Relaxed structures: Mo2Se3Te

In Mo2Se3Te, one Mo atom in 8 (next to 6 Se) was replaced by Al, Ta or Bi. All runs used one cell of 24 atoms, in which the atoms and the lattice relaxed.

Al substituting for Mo (next to 6 Se) in Mo2Se3Te (P3m1), 1 in 8, spin-polarized, relaxed in PBE+D3(BJ) (VASP):
{"group": "P3m1", "cell": {"a": 6.748, "c": 12.783}, "sites": [["Al", "1a", 0, 0, 0.2536], ["Mo", "1c", "2/3", "1/3", 0.7389], ["Mo", "3d", 0.1667, 0.3334, 0.739], ["Mo", "3d", 0.5, 0, 0.2544], ["Se", "1a", 0, 0, 0.6125], ["Se", "1c", "2/3", "1/3", 0.1263], ["Se", "1c", "2/3", "1/3", 0.3826], ["Se", "3d", 0.0002, 0.5001, 0.6122], ["Se", "3d", 0.1673, 0.3346, 0.3819], ["Se", "3d", 0.1674, 0.3347, 0.1259], ["Te", "1a", 0, 0, 0.8863], ["Te", "3d", 0.5, 0.0001, 0.8866]]}

Ta substituting for Mo (next to 6 Se) in Mo2Se3Te (P3m1), 1 in 8, relaxed in PBE+D3(BJ) (VASP):
{"group": "P3m1", "cell": {"a": 6.716, "c": 12.814}, "sites": [["Mo", "1c", "2/3", "1/3", 0.7381], ["Mo", "3d", 0.0008, 0.5004, 0.2548], ["Mo", "3d", 0.1667, 0.3335, 0.7385], ["Se", "1a", 0, 0, 0.6122], ["Se", "1c", "2/3", "1/3", 0.1271], ["Se", "1c", "2/3", "1/3", 0.3818], ["Se", "3d", 0.0004, 0.5002, 0.612], ["Se", "3d", 0.1685, 0.3371, 0.3837], ["Se", "3d", 0.1687, 0.3375, 0.1248], ["Ta", "1a", 0, 0, 0.2547], ["Te", "1a", 0, 0, 0.8862], ["Te", "3d", 0.5002, 0.0003, 0.8862]]}
